InGaAl5Sb7 (R3m)

This crystal was built from InGaAl5P7 (R3m; itself made from AlP by substitution) by replacing P by Sb.

Method
HSE06: hybrid DFT (our DFT code), gave the structure
r2SCAN: meta-GGA DFT (our DFT code), relaxed for itself
r2SCAN+SOC: meta-GGA DFT (our DFT code), at the HSE06 geometry

Computing times, on virtual CPUs of a shared AMD EPYC server
Method | k-points | One run
HSE06 (our DFT code) | 4×4×4 | 72 s on 6 CPUs
r2SCAN (our DFT code) | 6×6×6 | 2.7 min on 1 CPU
mTASK (VASP) | 6×6×6 | not given
r2SCAN+SOC (our DFT code) | 6×6×6 | 2.1 min on 4 CPUs
DD-r2SCANH (our DFT code) | 3×3×3 | 59 s on 4 CPUs
One run is the wall time to compute the 14-atom cell from scratch, at fixed geometry with those k-points, plus any analysis of its bands, orbitals and charges, which differs between methods. One run of DD-r2SCANH (our DFT code) leaves out the run for its permittivity. Semilocal runs correct the energies, forces and stresses of HSE06 (our DFT code) for a coarse k-mesh, and a single run's time leaves them out.

The HSE06 k-mesh is coarse, which can put its gap about 0.05 eV off.

Properties
Method | Band gap (eV) | Formation energy (eV/atom) | Volume per atom (Å³) | Bulk modulus (GPa)
HSE06 | 0.99 | −0.265 | 30.07 | 54
r2SCAN | 0.63 | −0.249 | 30.16 | 53
r2SCAN+SOC | 0.43 | n/a | n/a | n/a

In HSE06 the gap is direct. PBEsol+D3(BJ) in the program VASP disagrees on the formation energy, giving −0.012 eV/atom. PBEsol in our DFT code disagrees on the formation energy, giving −0.102 eV/atom.

Stability
At 0 K, PBEsol in our DFT code finds no imaginary vibration at the zone centre.

Structure
The crystal is trigonal (R3m). Its primitive cell in extended XYZ format, in Å:
14
Lattice="-2.1981 3.8072 0 -2.1981 -3.8072 0 2.1981 -1.2691 25.15" pbc="T T T"
Al 0 0 0.121
Al 0 -2.538 17.84
Al -2.198 -1.269 14.294
Al 0 0 10.743
Al -2.198 -1.269 3.671
Sb 0 0 24.404
Sb 0 -2.538 20.498
Sb -2.198 -1.269 16.968
Sb 0 0 13.418
Sb -2.198 1.269 9.874
Sb -2.198 -1.269 6.343
Sb 0 0 2.797
Ga -2.198 1.269 7.211
In 0 0 21.582